Tetragonal Ti2W2N3 from first principles

Ti2W2N3 was modelled from Ti2Mo2N3 (I4/mmm; itself made from Nb4N3 by substitution) by replacing Mo by W.

How was it computed?
Structure relaxed by r2SCAN in our DFT code. Relaxed separately: the hybrid HSE06 (our DFT code).

Computing times, on virtual CPUs of a shared AMD EPYC server
Method | k-points | One run
r2SCAN (our DFT code) | 12×12×12 | 53 s on 1 CPU
OFR2 (VASP) | 12×12×12 | not given
r2SCAN+SOC (our DFT code) | 12×12×12 | 85 s on 2 CPUs
HSEsol (our DFT code) | 10×10×10 | 32 s on 8 CPUs
HSE06 (our DFT code) | 10×10×10 | 33 s on 8 CPUs
PBEsol+DMFT (w2dynamics) | 12×12×12 | not given
One run is the wall time to compute the 7-atom cell from scratch, at fixed geometry with those k-points, plus any analysis of its bands, orbitals and charges, which differs between methods. DMFT's k-points and times are for primitive cells, which can have fewer atoms, and one run covers its bands and all the iterations of its loop.

The resistivity is only the part that phonons cause in a perfect, ordered crystal, by the Boltzmann equation with harmonic phonons and no thermal expansion. In tests, half of 74 compounds measured 1.1 to 2 times r2SCAN's value, or 1.2 to 2.1 times PBEsol's, in part from their defects. A quarter measured more, carbides often several times as much, and a few about a third less than was computed. Spin-orbit coupling is left out, and can matter with W: in tests with Ta, W, Re, Ir and Pt, leaving it out put the resistivity 4 to 36% low. The mean over directions is the inverse of the mean conductivity, and is near a polycrystal's value. HSE06 tends to make a metal's bands too wide and its moments too large, so a GGA is often nearer to measurement.

Where are the atoms?
data_Ti2W2N3
_symmetry_space_group_name_H-M 'I4/mmm'
_symmetry_Int_Tables_number 139
_cell_length_a 4.241
_cell_length_b 4.241
_cell_length_c 8.303
_cell_angle_alpha 90
_cell_angle_beta 90
_cell_angle_gamma 90
loop_
_atom_site_label
_atom_site_fract_x
_atom_site_fract_y
_atom_site_fract_z
N1 0 0.5 0.25
N2 0 0 0
Ti1 0 0 0.2586
W1 0 0.5 0

What does the calculation predict?
Property | r2SCAN | HSE06
Formation energy (eV/atom) | −1.096 | −1.011
Volume per atom (Å³) | 10.67 | 10.50
Resistivity from phonons at 300 K (mean over directions), in μΩ cm | 21.8 | n/a
Bulk modulus (GPa) | n/a | 345

It has no band gap in r2SCAN, and the states at the Fermi level are mainly Ti d and W d. It has none in HSEsol or HSE06 either. LDA in the program VASP disagrees on the formation energy, giving −1.379 eV/atom. Dynamical mean-field theory (PBEsol+DMFT in w2dynamics; U = 4.6 eV and J = 0.57 eV on Ti d; a static U of 6 eV on N p) describes the paramagnet at 600 K. Such results depend on U and J, and some true Mott insulators stay metals. The paramagnet is a Fermi liquid. It has a mass enhancement of 1.1 and no large unscreened d moment.

What is known of its stability?
At 0 K, r2SCAN finds no imaginary vibration in a supercell of 448 atoms.